Relaxed structures: MgHgZn2Se4

In MgHgZn2Se4, a fraction x of the Se atoms was replaced by Te. Every composition used one cell of 8 atoms with 4 of these sites, and the atoms and the lattice relaxed.

MgHgZn2Se4 (I-42m), relaxed in LDA (GPAW):
{"group": "I-42m", "cell": {"a": 5.71, "c": 11.729}, "sites": [["Hg", "2b", 0, 0, 0.5], ["Mg", "2a", 0, 0, 0], ["Se", "8i", 0.2429, 0.2429, 0.864], ["Zn", "4d", 0, 0.5, 0.25]]}

MgHgZn2Se4 (I-42m), relaxed in MS0 (VASP):
{"group": "I-42m", "cell": {"a": 5.823, "c": 11.863}, "sites": [["Hg", "2b", 0, 0, 0.5], ["Mg", "2a", 0, 0, 0], ["Se", "8i", 0.2433, 0.2433, 0.8655], ["Zn", "4d", 0, 0.5, 0.25]]}

MgHgZn2Se4 (I-42m), relaxed in AM05 (SIESTA):
{"group": "I-42m", "cell": {"a": 5.861, "c": 12.032}, "sites": [["Hg", "2b", 0, 0, 0.5], ["Mg", "2a", 0, 0, 0], ["Se", "8i", 0.2432, 0.2432, 0.8654], ["Zn", "4d", 0, 0.5, 0.25]]}

MgHgZn2Te2Se2 (C2), relaxed in LDA (GPAW):
{"group": "C2", "cell": {"a": 13.49, "b": 5.915, "c": 5.928, "beta": 115.91}, "sites": [["Hg", "2b", 0, 0.486, 0.5], ["Mg", "2a", 0, 0.035, 0], ["Se", "4c", 0.1367, 0.2426, 0.3846], ["Te", "4c", 0.1345, 0.7531, 0.893], ["Zn", "4c", 0.2498, 0.9938, 0.7275]]}

MgHgZn2Te2Se2 (C2), relaxed in AM05 (SIESTA):
{"group": "C2", "cell": {"a": 13.821, "b": 6.084, "c": 6.1, "beta": 115.91}, "sites": [["Hg", "2b", 0, 0.487, 0.5], ["Mg", "2a", 0, 0.0331, 0], ["Se", "4c", 0.1348, 0.243, 0.3827], ["Te", "4c", 0.1337, 0.7528, 0.8921], ["Zn", "4c", 0.2495, 0.9942, 0.7253]]}

MgHgZn2Te4 (I-42m), relaxed in AM05 (SIESTA):
{"group": "I-42m", "cell": {"a": 6.326, "c": 12.856}, "sites": [["Hg", "2b", 0, 0, 0.5], ["Mg", "2a", 0, 0, 0], ["Te", "8i", 0.2475, 0.2475, 0.8662], ["Zn", "4d", 0, 0.5, 0.25]]}
